Relaxed structures: CsRbTe

The crystal structure of CsRbTe was changed from P4/nmm to F-43m or P42/mmc. The composition was held, and the atoms and the lattice relaxed within each structure's symmetry.

CsRbTe (P4/nmm), relaxed in rSCAN (GPAW):
{"group": "P4/nmm", "origin": 2, "cell": {"a": 6.194, "c": 8.776}, "sites": [["Cs", "2a", 0.25, 0.75, 0], ["Rb", "2b", 0.25, 0.75, 0.5], ["Te", "2c", 0.25, 0.25, 0.736]]}

CsRbTe (P4/nmm), relaxed in LDA (SIESTA):
{"group": "P4/nmm", "origin": 2, "cell": {"a": 5.909, "c": 8.388}, "sites": [["Cs", "2a", 0.25, 0.75, 0], ["Rb", "2b", 0.25, 0.75, 0.5], ["Te", "2c", 0.25, 0.25, 0.7376]]}

CsRbTe (P42/mmc), relaxed in PBEsol (VASP):
{"group": "P4_2/mmc", "cell": {"a": 6.115, "c": 8.621}, "sites": [["Cs", "2e", 0, 0, 0.25], ["Rb", "2f", 0.5, 0.5, 0.25], ["Te", "2c", 0, 0.5, 0]]}

CsRbTe (P42/mmc), relaxed in rSCAN (GPAW):
{"group": "P4_2/mmc", "cell": {"a": 6.222, "c": 8.772}, "sites": [["Cs", "2e", 0, 0, 0.25], ["Rb", "2f", 0.5, 0.5, 0.25], ["Te", "2c", 0, 0.5, 0]]}

CsRbTe (P42/mmc), relaxed in LDA (SIESTA):
{"group": "P4_2/mmc", "cell": {"a": 5.941, "c": 8.365}, "sites": [["Cs", "2e", 0, 0, 0.25], ["Rb", "2f", 0.5, 0.5, 0.25], ["Te", "2c", 0, 0.5, 0]]}
